Relaxed structures: CuGaTe2

Films of CuGaTe2 with (110) faces were cut to different thicknesses. Each has the bulk's composition, and bare surfaces. The in-plane lattice was held at the bulk's, and all atoms relaxed.

CuGaTe2 (I-42d), relaxed in PBE (GPAW):
{"group": "I-42d", "cell": {"a": 6.093, "c": 12.163}, "sites": [["Cu", "4a", 0, 0, 0], ["Ga", "4b", 0, 0, 0.5], ["Te", "8d", 0.2371, 0.75, 0.125]]}

The (110) surface of CuGaTe2 (I-42d), 4.3 Å film, relaxed in PBE (GPAW):
8
Lattice="7.4527 -0.0001 0 -2.4718 7.0308 0 0 0 15.2678" pbc="T T F"
Te 4.033 2.594 6.193
Te -1.145 5.94 6.52
Ga 3.478 0.302 7.195
Cu 6.078 3.468 7.4
Cu 2.351 3.468 7.868
Ga 7.204 0.302 8.072
Te 2.581 5.939 8.748
Te 0.307 2.594 9.075

The (110) surface of CuGaTe2 (I-42d), 6.5 Å film, relaxed in PBE (GPAW):
12
Lattice="7.4527 -0.0001 0 -2.4718 7.0308 0 0 0 17.4238" pbc="T T F"
Te 3.799 2.624 6.28
Te -1.248 6.121 6.496
Ga 3.479 0.268 7.25
Cu 5.9 3.659 7.243
Te 0.314 2.635 8.652
Cu 3.076 3.1 8.712
Ga -2.44 7.008 8.712
Te 2.599 5.861 8.772
Cu 3.486 0.251 10.181
Ga 5.882 3.66 10.174
Te -1.208 6.178 10.928
Te 3.765 2.577 11.143

The (110) surface of CuGaTe2 (I-42d), 8.6 Å film, relaxed in PBE (GPAW):
16
Lattice="7.4527 -0.0001 0 -2.4718 7.0308 0 0 0 19.5798" pbc="T T F"
Te 3.757 2.674 6.255
Te -1.219 6.123 6.463
Cu 5.9 3.665 7.111
Ga 3.517 0.292 7.153
Cu 2.679 3.319 8.532
Te 0.148 2.628 8.674
Ga -2.393 6.976 8.698
Te 2.572 5.962 8.832
Te 3.808 2.447 10.748
Ga -1.157 3.461 10.882
Te -1.088 6.143 10.906
Cu 1.443 6.834 11.048
Ga 2.281 3.807 12.426
Cu 7.136 0.149 12.469
Te 0.017 2.608 13.117
Te 2.521 6.189 13.325
